Relaxed structures: CrRh

In CrRh, every Cr atom was replaced by V, Mn or Fe. Each began in the structure of CrRh, and the atoms and the lattice relaxed within its symmetry.

CrRh (Pmma), relaxed in LDA (VASP):
{"group": "Pmma", "cell": {"a": 4.105, "b": 2.608, "c": 4.521}, "sites": [["Cr", "2e", 0.25, 0, 0.8388], ["Rh", "2f", 0.25, 0.5, 0.3181]]}

CrRh (Pmma), relaxed in HSE03 (our DFT code):
{"group": "Pmma", "cell": {"a": 4.099, "b": 2.628, "c": 4.592}, "sites": [["Cr", "2e", 0.25, 0, 0.8464], ["Rh", "2f", 0.25, 0.5, 0.3181]]}

VRh (Pmma), unstable to distortion according to a learned potential, relaxed in PBEsol (our DFT code):
{"group": "Pmma", "cell": {"a": 4.253, "b": 2.697, "c": 4.607}, "sites": [["Rh", "2f", 0.25, 0.5, 0.3099], ["V", "2e", 0.25, 0, 0.8158]]}

VRh (Pmma), unstable to distortion according to a learned potential, relaxed in LDA (VASP):
{"group": "Pmma", "cell": {"a": 4.22, "b": 2.677, "c": 4.583}, "sites": [["Rh", "2f", 0.25, 0.5, 0.3107], ["V", "2e", 0.25, 0, 0.8176]]}

VRh (Pmma), unstable to distortion according to a learned potential, relaxed in HSE03 (our DFT code):
{"group": "Pmma", "cell": {"a": 4.341, "b": 2.661, "c": 4.606}, "sites": [["Rh", "2f", 0.25, 0.5, 0.3067], ["V", "2e", 0.25, 0, 0.8029]]}

VRh (Pmma), unstable to distortion according to a learned potential, relaxed in HSE06 (our DFT code):
{"group": "Pmma", "cell": {"a": 4.352, "b": 2.655, "c": 4.6}, "sites": [["Rh", "2f", 0.25, 0.5, 0.3066], ["V", "2e", 0.25, 0, 0.8019]]}

MnRh (Pmma), not the ground state, relaxed in r2SCAN (our DFT code) (doubtful):
{"group": "Pmma", "cell": {"a": 4.09, "b": 2.601, "c": 4.546}, "sites": [["Mn", "2e", 0.25, 0, 0.8479], ["Rh", "2f", 0.25, 0.5, 0.3222]]}

MnRh (Pmma), not the ground state, relaxed in HSE06 (our DFT code) (doubtful):
{"group": "Pmma", "cell": {"a": 4.05, "b": 2.577, "c": 4.553}, "sites": [["Mn", "2e", 0.25, 0, 0.8537], ["Rh", "2f", 0.25, 0.5, 0.3223]]}

FeRh (Pmma), spin-polarized, not the ground state, relaxed in PBEsol (our DFT code):
{"group": "Pmma", "cell": {"a": 4.136, "b": 2.628, "c": 4.461}, "sites": [["Fe", "2e", 0.25, 0, 0.8351], ["Rh", "2f", 0.25, 0.5, 0.32]]}

VRh (Pmma), held on the lattice of CrRh, relaxed in PBEsol (our DFT code):
{"group": "Pmma", "cell": {"a": 4.142, "b": 2.627, "c": 4.553}, "sites": [["Rh", "2f", 0.25, 0.5, 0.3122], ["V", "2e", 0.25, 0, 0.8203]]}

VRh (Pmma), held on the lattice of CrRh, relaxed in r2SCAN (our DFT code):
{"group": "Pmma", "cell": {"a": 4.153, "b": 2.64, "c": 4.583}, "sites": [["Rh", "2f", 0.25, 0.5, 0.311], ["V", "2e", 0.25, 0, 0.8179]]}

VRh (Pmma), held on the lattice of CrRh, relaxed in HSE06 (our DFT code):
{"group": "Pmma", "cell": {"a": 4.091, "b": 2.627, "c": 4.591}, "sites": [["Rh", "2f", 0.25, 0.5, 0.31], ["V", "2e", 0.25, 0, 0.8151]]}
